Ge2ScBi3Se4Te4 (Pmm2)

Ge2ScBi3Se4Te4 was modelled from GeSb2Se2Te2 (Pmm2; itself made from GeSb2Te4 by substitution) by replacing Sb by Sc, then replacing 75% of the Sc by Bi in an ordered pattern.

VASP relaxed the cell in PBE, with PBE PAW potentials (Sc_sv, Ge_d, Se, Te, Bi_d), a 500 eV cutoff, Gaussian smearing of 0.1 eV. A copy was also relaxed with the machine-learned potential MACE-MPA-0.

Computing times, on virtual CPUs of a shared server
Method | k-points | One run
PBE (VASP) | 6×6×3 | 3.7 min on 6 CPUs
MACE-MPA-0 | n/a | under 1 s on 1 CPU
One run is the wall time to compute the 14-atom cell from scratch, at fixed geometry with those k-points, plus any analysis of its bands, orbitals and charges, which differs between methods.

A machine-learned potential finds that this structure, once disturbed, distorts and gains at least 48 meV per atom.

Property | PBE | MACE-MPA-0
Formation energy (eV/atom) | −0.306 | −0.321
Volume per atom (Å³) | 31.19 | 30.79

It has no band gap in PBE.

At 0 K, MACE-MPA-0 finds it unstable, with imaginary vibration at the zone centre (down to 122i cm⁻¹).

Orthorhombic, Pmm2 (No. 25), with a = 5.941 Å, b = 6.039 Å, c = 12.170 Å
Ge 1a (0, 0, 0.9626), 1d (1/2, 1/2, 0.4831)
Se 1b (0, 1/2, 0.0066), 1a (0, 0, 0.7458), 1b (0, 1/2, 0.4973), 1c (1/2, 0, 0.5113)
Sc 1a (0, 0, 0.5134)
Bi 1c (1/2, 0, 0.7432), 1d (1/2, 1/2, 0.9816), 1b (0, 1/2, 0.2537)
Te 1a (0, 0, 0.2854), 1d (1/2, 1/2, 0.2608), 1c (1/2, 0, 0.0139), 1d (1/2, 1/2, 0.7413)

Sc has 5 Se at 2.83 to 3.03 and 1 Te at 2.77 Å.